Crystal record: UCdNAs (R-3m)

This crystal was modelled from ThCdNAs (R-3m) by replacing Th by U.

How was it computed?
Our DFT code relaxed the cell in PBEsol, with our DFT code's soft PAW datasets, plane waves to 420 eV, Gaussian smearing of 0.1 eV. That geometry also served for the hybrid HSE06 (our DFT code).

Computing times, on virtual CPUs of a shared AMD EPYC server
Method | k-points | One run
PBEsol (our DFT code) | 10×10×10 | 2.6 min on 2 CPUs
TM (VASP) | 10×10×10 | not given
r2SCAN (VASP) | 10×10×10 | not given
HISS (our DFT code) | 6×6×6 | 8.8 min on 8 CPUs
HSE06 (our DFT code) | 10×10×10 | 9.4 min on 16 CPUs
One run is the wall time to compute the 8-atom cell from scratch, at fixed geometry with those k-points, plus any analysis of its bands, orbitals and charges, which differs between methods.

A machine-learned potential finds that this structure, once disturbed, distorts and gains at least 41 meV per atom. In compounds of U, Np and Pu the orbital moment opposes the spin and is usually the larger, so a spin moment doesn't compare with a measured moment. Several 5f metals to which DFT gives moments, such as δ-Pu and UAl2, really have no magnetic order. Spin-orbit coupling is strong in a 5f shell, and a method leaves it out unless its name or settings say otherwise. Spin-orbit coupling splits 5f bands by about 1 eV, so the gaps, masses and densities of states of a method without it are rough. PBEsol: Without a Hubbard U, the 5f levels lie too near the Fermi level, and PBEsol's volumes for magnetic 5f compounds are typically 4 to 5% below the measured ones. HSE06: A partly filled 5f shell can settle in one of several states, which need not be the lowest, nor the same in every cell. HSE06 tends to make a metal's bands too wide and its moments too large, so a GGA is often nearer to measurement. The density of states is a broadened average over interpolated bands, and can be 20% or more from the value at the Fermi level itself. The spins were started parallel, and another order may lie lower.

Where are the atoms?
Trigonal, R-3m (No. 166, hexagonal axes), with a = 3.862 Å, c = 34.450 Å
N 6c (0, 0, 0.1901)
As 6c (0, 0, 0.4084)
Cd 6c (0, 0, 0.3036)
U 6c (0, 0, 0.1269)

What does the calculation predict?
Property | PBEsol | HSE06
Formation energy (eV/atom) | −0.732 | n/a
Spin moment per atom (μB) | 0.25 | 0.26
Volume per atom (Å³) | 18.54 | n/a
Density of states at E_F (states/eV per atom) | 1.10 | 0.24

It has no band gap in PBEsol, and the states at the Fermi level are mainly U f. It has none in HSE06 either.

What is known of its stability?
At 0 K, the machine-learned potential PET-OMat-S finds it unstable against strain.